Crystal record: Ti3Cu2Al2 (I4mm)

The starting structure is that of Ti3Cu4 (I4/mmm), with 1/2 of the Cu replaced by Al in one ordered arrangement.

r2SCAN: meta-GGA DFT (VASP), gave the structure
PBEsol: plane-wave DFT (VASP), relaxed for itself
MACE-MPA-0: machine-learned potential, relaxed for itself

Computing times, on virtual CPUs of a shared AMD EPYC server
Method | k-points | One run
r2SCAN (VASP) | 13×13×13 | 3.8 min on 16 CPUs
PBEsol (VASP) | 13×13×13 | 2.9 min on 4 CPUs
MACE-MPA-0 | n/a | under 1 s on 1 CPU
One run is the wall time to compute the 7-atom cell from scratch, at fixed geometry with those k-points, plus any analysis of its bands, orbitals and charges, which differs between methods.

The density of states is a broadened average over interpolated bands, and can be 20% or more from the value at the Fermi level itself.

data_Ti3Cu2Al2
_symmetry_space_group_name_H-M 'I4mm'
_symmetry_Int_Tables_number 107
_cell_length_a 2.865
_cell_length_b 2.865
_cell_length_c 25.213
_cell_angle_alpha 90
_cell_angle_beta 90
_cell_angle_gamma 90
loop_
_atom_site_label
_atom_site_fract_x
_atom_site_fract_y
_atom_site_fract_z
Al1 0 0 0.4252
Al2 0 0 0.1317
Ti1 0 0 0.2924
Ti2 0 0 0.7123
Ti3 0 0 0.0015
Cu1 0 0 0.5724
Cu2 0 0 0.8646

Method | Formation energy (eV/atom) | Volume per atom (Å³) | Bulk modulus (GPa) | Density of states at E_F (states/eV per atom)
r2SCAN | −0.282 | 14.78 | n/a | 0.63
PBEsol | −0.264 | 14.53 | n/a | 0.70
MACE-MPA-0 | −0.259 | 14.87 | 130 | n/a

It has no band gap in r2SCAN, and the states at the Fermi level are mainly Ti d. The force field EAM disagrees on the bulk modulus, giving 75 GPa.

At 0 K, MACE-MPA-0 finds no imaginary vibration in a supercell of 28 atoms.